Relaxed structures: YSc2Hf3N6

One point defect at a time was put into YSc2Hf3N6: Sc vacancy; Hf-on-Sc antisite; Hf vacancy (site 2 of 2). The perfect cell has 36 atoms. Its lattice was held, and the atoms relaxed.

A neutral Sc vacancy in YSc2Hf3N6 (C2/m), 36-atom cell, relaxed in r2SCAN:
35
Lattice="0.9319 -4.8434 5.3027 0.9319 4.8434 5.3027 -7.4575 0 5.2996" pbc="T T T"
N -1.898 0.002 1.383
Hf -3.75 -0.029 2.712
Hf -0.932 1.61 2.651
N 0.033 0.002 3.919
Sc -1.89 -3.224 5.327
Y -1.924 -0.027 5.325
Sc -4.661 1.591 5.301
Sc -1.867 3.232 5.318
N -6.596 -1.659 6.748
N -0.917 -1.659 6.696
N -0.912 1.64 6.689
N -6.501 1.65 6.673
N -3.71 3.203 6.703
N -3.641 -3.264 6.775
N -3.723 0.084 6.781
Hf -5.57 -3.189 7.887
Hf -2.829 -1.628 7.93
Hf -5.573 -0.029 7.889
Hf 0 0.01 7.954
Hf -2.82 1.655 8.017
Hf -5.561 3.215 7.974
Hf 0 3.214 7.954
N -4.749 1.579 9.129
N -1.889 -3.193 9.231
N 0.916 -1.659 9.211
N -4.68 -1.641 9.201
N -1.813 0.012 9.236
N 0.911 1.64 9.218
N -1.794 3.185 9.156
Sc -6.523 -1.611 10.586
Y -3.729 0.061 10.603
Sc -6.5 1.62 10.577
Y -6.467 4.816 10.579
N -5.646 0.012 11.971
N -3.735 0.084 14.426

A neutral Sc vacancy in YSc2Hf3N6 (C2/m), 36-atom cell, relaxed in PBEsol:
35
Lattice="0.9256 -4.8125 5.2681 0.9256 4.8125 5.2681 -7.4111 0 5.2657" pbc="T T T"
N -1.887 0.001 1.368
Hf -0.927 1.598 2.634
Hf -3.723 -0.029 2.693
N 0.034 0.001 3.9
Sc -1.878 -3.203 5.292
Y -1.908 -0.025 5.29
Sc -4.632 1.582 5.267
Sc -1.857 3.211 5.283
N -0.911 -1.649 6.647
N -6.461 1.641 6.626
N -0.908 1.631 6.64
N -3.621 -3.24 6.722
N -6.551 -1.649 6.695
N -3.704 0.079 6.726
N -3.687 3.181 6.652
Hf -5.537 -3.171 7.838
Hf -5.542 -0.029 7.84
Hf -2.811 -1.614 7.88
Hf -0.001 0.009 7.902
Hf -5.528 3.198 7.922
Hf -0.001 3.196 7.902
Hf -2.802 1.642 7.963
N -4.652 -1.631 9.149
N -4.718 1.573 9.079
N -1.788 3.164 9.106
N -1.878 -3.172 9.175
N 0.909 -1.649 9.157
N -1.802 0.011 9.181
N 0.906 1.631 9.163
Sc -6.482 -1.602 10.519
Y -3.707 0.058 10.535
Sc -6.461 1.61 10.51
Y -6.431 4.788 10.511
N -5.611 0.01 11.889
N -3.709 0.079 14.344

A neutral Hf-on-Sc antisite in YSc2Hf3N6 (C2/m), 36-atom cell, relaxed in r2SCAN:
36
Lattice="0.9319 -4.8434 5.3027 0.9319 4.8434 5.3027 -7.4575 0 5.2996" pbc="T T T"
N -1.914 0.002 1.385
N 0.049 0.002 3.917
Y 0.923 -4.838 5.305
Hf -4.661 -1.615 5.301
Sc 0.933 -1.614 5.307
Y -1.856 0.005 5.299
Sc 0.927 1.609 5.305
N -3.711 -3.176 6.673
N -6.49 -1.655 6.683
N -0.908 -1.656 6.69
N -3.783 -0.012 6.666
N -6.504 1.656 6.69
N -0.907 1.657 6.691
N -3.706 3.184 6.692
Hf -2.799 -4.833 7.94
Hf -2.797 1.614 7.942
Hf -5.602 3.22 7.948
Hf -5.593 -3.229 7.962
Hf 0 -3.215 7.954
Hf -2.789 -1.623 7.956
Hf -5.592 0.011 7.964
Hf 0 -0.002 7.954
Hf 0 3.218 7.954
N -1.886 -3.187 9.214
N -4.684 -1.66 9.212
N 0.907 -1.656 9.217
N -1.815 -0.001 9.219
N -4.68 1.668 9.231
N 0.906 1.657 9.216
N -1.9 3.189 9.221
N -4.607 4.831 9.238
Sc -3.729 -3.223 10.603
Sc -0.934 -1.614 10.6
Y -3.729 -0.011 10.603
Sc -0.928 1.609 10.602
N -5.643 -0.001 11.988

A neutral Hf-on-Sc antisite in YSc2Hf3N6 (C2/m), 36-atom cell, relaxed in PBEsol:
36
Lattice="0.9256 -4.8125 5.2681 0.9256 4.8125 5.2681 -7.4111 0 5.2657" pbc="T T T"
N -1.903 0.002 1.369
N 0.049 0.002 3.898
Y 0.917 -4.808 5.271
Hf -4.632 -1.605 5.267
Sc 0.926 -1.604 5.272
Y -1.845 0.005 5.264
Sc 0.92 1.599 5.271
N -3.687 -3.158 6.625
N -6.452 -1.645 6.636
N -0.903 -1.646 6.64
N -3.758 -0.009 6.619
N -6.463 1.646 6.641
N -0.902 1.647 6.641
N -3.684 3.163 6.643
Hf -2.781 -4.802 7.889
Hf -5.559 -3.211 7.911
Hf -0.001 -3.198 7.902
Hf -2.772 -1.61 7.904
Hf -5.558 0.01 7.912
Hf -0.001 -0.002 7.902
Hf -2.78 1.602 7.89
Hf -0.001 3.201 7.902
N -1.876 -3.166 9.16
N -4.655 -1.649 9.158
N 0.901 -1.646 9.163
N -1.804 -0.001 9.166
N 0.9 1.647 9.162
N -4.652 1.655 9.176
N -1.887 3.168 9.166
N -4.58 4.803 9.182
Sc -3.707 -3.202 10.535
Sc -0.928 -1.604 10.531
Y -3.707 -0.01 10.535
Sc -0.922 1.599 10.533
N -5.609 -0.001 11.903
Hf -4.641 -1.61 13.165

A neutral Hf vacancy (site 2 of 2) in YSc2Hf3N6 (C2/m), 36-atom cell, relaxed in r2SCAN:
35
Lattice="0.9319 -4.8434 5.3027 0.9319 4.8434 5.3027 -7.4575 0 5.2996" pbc="T T T"
N -1.892 0.001 1.385
N 0.042 -0.014 3.898
Sc -1.865 -3.223 5.302
Y -1.865 -0.014 5.302
Sc -4.687 -1.636 5.371
N -6.567 -1.549 6.624
N -3.545 -3.186 6.654
N -0.908 -1.656 6.704
N -3.771 -0.014 6.705
N -6.501 1.653 6.678
N -0.902 1.653 6.685
N -3.707 3.201 6.706
Hf 0.011 -3.219 7.924
Hf 0.043 0.027 7.926
Hf 0.077 3.189 7.918
Hf -2.84 -4.816 7.98
Hf -2.875 -1.654 7.988
Hf -5.593 -0.092 7.951
Hf -2.808 1.624 7.982
N -1.895 -3.19 9.221
N 0.909 -1.643 9.2
N -1.837 0.001 9.219
N -4.686 1.653 9.225
N -1.889 3.188 9.202
N -4.62 -1.549 9.279
N 0.747 1.658 9.252
N -4.521 4.709 9.294
Y -6.497 -4.775 10.502
Sc -6.5 -1.636 10.532
Sc -3.764 -3.221 10.569
Sc -0.933 -1.592 10.604
Sc -6.491 1.623 10.637
Y -3.758 0.068 10.703
N -5.734 -0.135 11.912
Hf -4.661 -1.586 13.254

A neutral Hf vacancy (site 2 of 2) in YSc2Hf3N6 (C2/m), 36-atom cell, relaxed in PBEsol:
35
Lattice="0.9256 -4.8125 5.2681 0.9256 4.8125 5.2681 -7.4111 0 5.2657" pbc="T T T"
N -1.881 0 1.369
N 0.042 -0.012 3.88
Sc -1.853 -3.201 5.267
Sc -4.654 -1.627 5.334
Y -1.853 -0.012 5.267
N -3.531 -3.166 6.608
N -6.52 -1.549 6.581
N -6.459 1.642 6.63
N -0.899 1.644 6.637
N -0.904 -1.645 6.655
N -3.748 -0.012 6.654
N -3.684 3.18 6.656
Hf -2.82 -4.786 7.925
Hf 0.01 -3.201 7.875
Hf -2.852 -1.639 7.934
Hf -5.559 -0.085 7.9
Hf 0.039 0.026 7.878
Hf -2.791 1.611 7.927
Hf 0.071 3.174 7.868
N 0.903 -1.633 9.147
N -1.877 3.168 9.148
N -1.882 -3.169 9.166
N -4.597 -1.549 9.219
N -1.825 0 9.165
N -4.659 1.642 9.17
N 0.75 1.646 9.195
N -4.498 4.685 9.234
Y -6.459 -4.748 10.44
Sc -3.74 -3.201 10.501
Sc -6.463 -1.627 10.467
Sc -0.928 -1.583 10.535
Y -3.734 0.064 10.629
Sc -6.452 1.612 10.567
N -5.694 -0.127 11.835
Hf -4.633 -1.572 13.168
